Relaxed structures: Ti2SO

One point defect at a time was put into Ti2SO: O vacancy; S vacancy. The perfect cell has 32 atoms. Its lattice was held, and the atoms relaxed.

A neutral O vacancy in Ti2SO (Imm2), 32-atom cell, relaxed in PBEsol (VASP):
{"group": "Fmm2", "cell": {"a": 11.944, "b": 12.202, "c": 10.656}, "sites": [["O", "4a", 0, 0, 0.2518], ["O", "8d", 0.2483, 0, 0.7549], ["O", "16e", 0.1258, 0.2456, 0.0036], ["S", "8b", 0.25, 0.25, 0.2549], ["S", "8c", 0, 0.2471, 0.7553], ["S", "8d", 0.1218, 0, 0.5069], ["S", "8d", 0.1252, 0, 0.0057], ["Ti", "8c", 0, 0.133, 0.0806], ["Ti", "8c", 0, 0.1418, 0.5705], ["Ti", "16e", 0.1245, 0.1144, 0.3266], ["Ti", "16e", 0.1287, 0.1187, 0.8331], ["Ti", "16e", 0.2492, 0.1338, 0.5792]]}

A neutral S vacancy in Ti2SO (Imm2), 32-atom cell, relaxed in PBEsol (VASP):
{"group": "Fmm2", "cell": {"a": 11.944, "b": 12.202, "c": 10.656}, "sites": [["O", "8b", 0.25, 0.25, 0.0045], ["O", "8c", 0, 0.2373, 0.0031], ["O", "8d", 0.1227, 0, 0.7636], ["O", "8d", 0.1228, 0, 0.2446], ["S", "4a", 0, 0, 0.5046], ["S", "8d", 0.2475, 0, 0.0052], ["S", "16e", 0.1241, 0.2496, 0.7552], ["Ti", "8c", 0, 0.1135, 0.3238], ["Ti", "8c", 0, 0.1162, 0.8399], ["Ti", "16e", 0.1205, 0.1301, 0.08], ["Ti", "16e", 0.1263, 0.1372, 0.5752], ["Ti", "16e", 0.249, 0.1154, 0.828]]}
